Relaxed structures: Ga8NAs4Sb3

In Ga8NAs4Sb3, every Ga atom was replaced by B, Al or In. Each began in the structure of Ga8NAs4Sb3, and the atoms and the lattice relaxed within its symmetry.

Ga8NAs4Sb3 (P3m1), unstable to distortion according to a learned potential, relaxed in LDA (CP2K):
{"group": "P3m1", "cell": {"a": 3.995, "c": 26.431}, "sites": [["As", "1a", 0, 0, 0.4667], ["As", "1c", "2/3", "1/3", 0.0822], ["As", "1c", "2/3", "1/3", 0.3434], ["As", "1c", "2/3", "1/3", 0.59], ["Ga", "1a", 0, 0, 0.1118], ["Ga", "1a", 0, 0, 0.374], ["Ga", "1a", 0, 0, 0.6206], ["Ga", "1a", 0, 0, 0.9004], ["Ga", "1c", "2/3", "1/3", 0.2514], ["Ga", "1c", "2/3", "1/3", 0.4973], ["Ga", "1c", "2/3", "1/3", 0.7594], ["Ga", "1c", "2/3", "1/3", 0.9889], ["N", "1a", 0, 0, 0.9729], ["Sb", "1a", 0, 0, 0.2117], ["Sb", "1a", 0, 0, 0.7199], ["Sb", "1c", "2/3", "1/3", 0.8573]]}

B8NAs4Sb3 (P3m1), unstable to distortion according to a learned potential, relaxed in LDA (CP2K):
{"group": "P3m1", "cell": {"a": 3.397, "c": 22.361}, "sites": [["As", "1a", 0, 0, 0.4662], ["As", "1c", "2/3", "1/3", 0.083], ["As", "1c", "2/3", "1/3", 0.3432], ["As", "1c", "2/3", "1/3", 0.5892], ["B", "1a", 0, 0, 0.1128], ["B", "1a", 0, 0, 0.3737], ["B", "1a", 0, 0, 0.6194], ["B", "1a", 0, 0, 0.9006], ["B", "1c", "2/3", "1/3", 0.2519], ["B", "1c", "2/3", "1/3", 0.4966], ["B", "1c", "2/3", "1/3", 0.7584], ["B", "1c", "2/3", "1/3", 0.9916], ["N", "1a", 0, 0, 0.9695], ["Sb", "1a", 0, 0, 0.2138], ["Sb", "1a", 0, 0, 0.7204], ["Sb", "1c", "2/3", "1/3", 0.8575]]}

Al8NAs4Sb3 (P3m1), unstable to distortion according to a learned potential, relaxed in LDA (CP2K):
{"group": "P3m1", "cell": {"a": 4.0, "c": 26.365}, "sites": [["Al", "1a", 0, 0, 0.1093], ["Al", "1a", 0, 0, 0.3736], ["Al", "1a", 0, 0, 0.6205], ["Al", "1a", 0, 0, 0.904], ["Al", "1c", "2/3", "1/3", 0.2505], ["Al", "1c", "2/3", "1/3", 0.4971], ["Al", "1c", "2/3", "1/3", 0.761], ["Al", "1c", "2/3", "1/3", 0.9876], ["As", "1a", 0, 0, 0.4666], ["As", "1c", "2/3", "1/3", 0.0803], ["As", "1c", "2/3", "1/3", 0.3432], ["As", "1c", "2/3", "1/3", 0.5902], ["N", "1a", 0, 0, 0.9738], ["Sb", "1a", 0, 0, 0.2097], ["Sb", "1a", 0, 0, 0.7205], ["Sb", "1c", "2/3", "1/3", 0.8602]]}

In8NAs4Sb3 (P3m1), unstable to distortion according to a learned potential, relaxed in LDA (CP2K):
{"group": "P3m1", "cell": {"a": 4.282, "c": 28.382}, "sites": [["As", "1a", 0, 0, 0.4667], ["As", "1c", "2/3", "1/3", 0.0824], ["As", "1c", "2/3", "1/3", 0.3434], ["As", "1c", "2/3", "1/3", 0.59], ["In", "1a", 0, 0, 0.112], ["In", "1a", 0, 0, 0.374], ["In", "1a", 0, 0, 0.6207], ["In", "1a", 0, 0, 0.8995], ["In", "1c", "2/3", "1/3", 0.2513], ["In", "1c", "2/3", "1/3", 0.4973], ["In", "1c", "2/3", "1/3", 0.7595], ["In", "1c", "2/3", "1/3", 0.9892], ["N", "1a", 0, 0, 0.9746], ["Sb", "1a", 0, 0, 0.2112], ["Sb", "1a", 0, 0, 0.7194], ["Sb", "1c", "2/3", "1/3", 0.8569]]}

Al8NAs4Sb3 (P3m1), held on the lattice of Ga8NAs4Sb3, relaxed in PBEsol (VASP):
{"group": "P3m1", "cell": {"a": 4.026, "c": 26.641}, "sites": [["Al", "1a", 0, 0, 0.1089], ["Al", "1a", 0, 0, 0.3737], ["Al", "1a", 0, 0, 0.62], ["Al", "1a", 0, 0, 0.9051], ["Al", "1c", "2/3", "1/3", 0.251], ["Al", "1c", "2/3", "1/3", 0.4969], ["Al", "1c", "2/3", "1/3", 0.7613], ["Al", "1c", "2/3", "1/3", 0.9876], ["As", "1a", 0, 0, 0.4664], ["As", "1c", "2/3", "1/3", 0.08], ["As", "1c", "2/3", "1/3", 0.3433], ["As", "1c", "2/3", "1/3", 0.5897], ["N", "1a", 0, 0, 0.9747], ["Sb", "1a", 0, 0, 0.2093], ["Sb", "1a", 0, 0, 0.7199], ["Sb", "1c", "2/3", "1/3", 0.8603]]}

Al8NAs4Sb3 (P3m1), held on the lattice of Ga8NAs4Sb3, relaxed in LDA (CP2K):
{"group": "P3m1", "cell": {"a": 3.995, "c": 26.431}, "sites": [["Al", "1a", 0, 0, 0.1094], ["Al", "1a", 0, 0, 0.3737], ["Al", "1a", 0, 0, 0.6205], ["Al", "1a", 0, 0, 0.904], ["Al", "1c", "2/3", "1/3", 0.2506], ["Al", "1c", "2/3", "1/3", 0.4972], ["Al", "1c", "2/3", "1/3", 0.761], ["Al", "1c", "2/3", "1/3", 0.9877], ["As", "1a", 0, 0, 0.4665], ["As", "1c", "2/3", "1/3", 0.0803], ["As", "1c", "2/3", "1/3", 0.3431], ["As", "1c", "2/3", "1/3", 0.5901], ["N", "1a", 0, 0, 0.9737], ["Sb", "1a", 0, 0, 0.2097], ["Sb", "1a", 0, 0, 0.7204], ["Sb", "1c", "2/3", "1/3", 0.8601]]}
